Relaxed structures: SnZrO3

Biaxial strain was applied to SnZrO3 in the (010) plane. Positive strain is tensile. The atoms and the rest of the lattice relaxed, so that the only stress is the imposed one.

SnZrO3 (Amm2), unstable to distortion according to a learned potential, relaxed in HSE06 (VASP):
{"group": "Amm2", "cell": {"a": 4.065, "b": 5.898, "c": 6.035}, "sites": [["O", "2a", 0, 0, 0.6279], ["O", "4e", 0.5, 0.2283, 0.858], ["Sn", "2a", 0, 0, 0.9817], ["Zr", "2b", 0.5, 0, 0.5565]]}

SnZrO3 (Amm2), unstable to distortion according to a learned potential, relaxed in PBEsol (VASP):
{"group": "Amm2", "cell": {"a": 4.052, "b": 5.886, "c": 6.013}, "sites": [["O", "2a", 0, 0, 0.6266], ["O", "4e", 0.5, 0.2273, 0.8567], ["Sn", "2a", 0, 0, 0.986], ["Zr", "2b", 0.5, 0, 0.5561]]}

SnZrO3 (Amm2), -0.5% biaxial strain in the (010) plane, relaxed in HSE06 (VASP):
{"group": "Amm2", "cell": {"a": 4.044, "b": 5.922, "c": 6.005}, "sites": [["O", "2a", 0, 0, 0.6281], ["O", "4e", 0.5, 0.2275, 0.8578], ["Sn", "2a", 0, 0, 0.9833], ["Zr", "2b", 0.5, 0, 0.555]]}

SnZrO3 (Amm2), -0.5% biaxial strain in the (010) plane, relaxed in PBEsol (VASP):
{"group": "Amm2", "cell": {"a": 4.032, "b": 5.91, "c": 5.984}, "sites": [["O", "2a", 0, 0, 0.627], ["O", "4e", 0.5, 0.2265, 0.8565], ["Sn", "2a", 0, 0, 0.9877], ["Zr", "2b", 0.5, 0, 0.5544]]}

SnZrO3 (Amm2), -0.5% biaxial strain in the (010) plane, relaxed in r2SCAN (VASP):
{"group": "Amm2", "cell": {"a": 4.042, "b": 5.949, "c": 6.018}, "sites": [["O", "2a", 0, 0, 0.629], ["O", "4e", 0.5, 0.2265, 0.8579], ["Sn", "2a", 0, 0, 0.9841], ["Zr", "2b", 0.5, 0, 0.5531]]}

SnZrO3 (Amm2), +0.5% biaxial strain in the (010) plane, relaxed in HSE06 (VASP):
{"group": "Amm2", "cell": {"a": 4.085, "b": 5.876, "c": 6.065}, "sites": [["O", "2a", 0, 0, 0.6277], ["O", "4e", 0.5, 0.229, 0.8582], ["Sn", "2a", 0, 0, 0.9801], ["Zr", "2b", 0.5, 0, 0.5578]]}

SnZrO3 (Amm2), +0.5% biaxial strain in the (010) plane, relaxed in PBEsol (VASP):
{"group": "Amm2", "cell": {"a": 4.073, "b": 5.861, "c": 6.044}, "sites": [["O", "2a", 0, 0, 0.6263], ["O", "4e", 0.5, 0.228, 0.8569], ["Sn", "2a", 0, 0, 0.9844], ["Zr", "2b", 0.5, 0, 0.5576]]}

SnZrO3 (Amm2), +0.5% biaxial strain in the (010) plane, relaxed in r2SCAN (VASP):
{"group": "Amm2", "cell": {"a": 4.082, "b": 5.903, "c": 6.079}, "sites": [["O", "2a", 0, 0, 0.6285], ["O", "4e", 0.5, 0.228, 0.8582], ["Sn", "2a", 0, 0, 0.9809], ["Zr", "2b", 0.5, 0, 0.5561]]}

SnZrO3 (Amm2), +1% biaxial strain in the (010) plane, relaxed in HSE06 (VASP):
{"group": "Amm2", "cell": {"a": 4.105, "b": 5.854, "c": 6.095}, "sites": [["O", "2a", 0, 0, 0.6275], ["O", "4e", 0.5, 0.2296, 0.8585], ["Sn", "2a", 0, 0, 0.9784], ["Zr", "2b", 0.5, 0, 0.5591]]}

SnZrO3 (Amm2), +1% biaxial strain in the (010) plane, relaxed in PBEsol (VASP):
{"group": "Amm2", "cell": {"a": 4.093, "b": 5.838, "c": 6.074}, "sites": [["O", "2a", 0, 0, 0.626], ["O", "4e", 0.5, 0.2286, 0.8571], ["Sn", "2a", 0, 0, 0.9827], ["Zr", "2b", 0.5, 0, 0.5591]]}

SnZrO3 (Amm2), +1% biaxial strain in the (010) plane, relaxed in r2SCAN (VASP):
{"group": "Amm2", "cell": {"a": 4.103, "b": 5.88, "c": 6.109}, "sites": [["O", "2a", 0, 0, 0.6283], ["O", "4e", 0.5, 0.2287, 0.8584], ["Sn", "2a", 0, 0, 0.9793], ["Zr", "2b", 0.5, 0, 0.5575]]}

SnZrO3 (Amm2), +1% biaxial strain in the (010) plane, other dimensions held, relaxed in HSE06 (VASP):
{"group": "Amm2", "cell": {"a": 4.105, "b": 5.899, "c": 6.095}, "sites": [["O", "2a", 0, 0, 0.6276], ["O", "4e", 0.5, 0.2298, 0.859], ["Sn", "2a", 0, 0, 0.9782], ["Zr", "2b", 0.5, 0, 0.5582]]}

SnZrO3 (Amm2), +1% biaxial strain in the (010) plane, other dimensions held, relaxed in PBEsol (VASP):
{"group": "Amm2", "cell": {"a": 4.093, "b": 5.885, "c": 6.074}, "sites": [["O", "2a", 0, 0, 0.626], ["O", "4e", 0.5, 0.2287, 0.8577], ["Sn", "2a", 0, 0, 0.9824], ["Zr", "2b", 0.5, 0, 0.5582]]}

SnZrO3 (Amm2), +1% biaxial strain in the (010) plane, other dimensions held, relaxed in r2SCAN (VASP):
{"group": "Amm2", "cell": {"a": 4.103, "b": 5.926, "c": 6.109}, "sites": [["O", "2a", 0, 0, 0.6284], ["O", "4e", 0.5, 0.2288, 0.859], ["Sn", "2a", 0, 0, 0.979], ["Zr", "2b", 0.5, 0, 0.5565]]}
